Relaxed structures: CsPbBr3

The crystal structure of CsPbBr3 was changed from Pnma to R-3c, Pm-3m or I4/mcm. The composition was held, and the atoms and the lattice relaxed within each structure's symmetry.

CsPbBr3 (Pnma), relaxed in r2SCAN-L (VASP):
{"group": "Pnma", "cell": {"a": 9.758, "b": 4.608, "c": 16.839}, "sites": [["Br", "4c", 0.0296, 0.75, 0.3865], ["Br", "4c", 0.1631, 0.75, 0.9985], ["Br", "4c", 0.197, 0.25, 0.2122], ["Cs", "4c", 0.0881, 0.25, 0.8283], ["Pb", "4c", 0.1635, 0.75, 0.5621]]}

CsPbBr3 (R-3c), relaxed in r2SCAN-L (VASP):
{"group": "R-3c", "cell": {"a": 8.45, "c": 19.681}, "sites": [["Br", "18e", 0, 0.4314, 0.25], ["Cs", "6a", 0, 0, 0.25], ["Pb", "6b", 0, 0, 0]]}

CsPbBr3 (Pm-3m), unstable to distortion according to a learned potential, relaxed in r2SCAN-L (VASP):
{"group": "Pm-3m", "cell": {"a": 5.922}, "sites": [["Br", "3c", 0, 0.5, 0.5], ["Cs", "1a", 0, 0, 0], ["Pb", "1b", 0.5, 0.5, 0.5]]}

CsPbBr3 (I4/mcm), relaxed in HSE06 (VASP):
{"group": "I4/mcm", "cell": {"a": 8.27, "c": 12.069}, "sites": [["Br", "4a", 0, 0, 0.25], ["Br", "8h", 0.1897, 0.3103, 0.5], ["Cs", "4b", 0, 0.5, 0.25], ["Pb", "4c", 0, 0, 0]]}

CsPbBr3 (I4/mcm), relaxed in r2SCAN-L (VASP):
{"group": "I4/mcm", "cell": {"a": 8.175, "c": 12.065}, "sites": [["Br", "4a", 0, 0, 0.25], ["Br", "8h", 0.183, 0.317, 0.5], ["Cs", "4b", 0, 0.5, 0.25], ["Pb", "4c", 0, 0, 0]]}
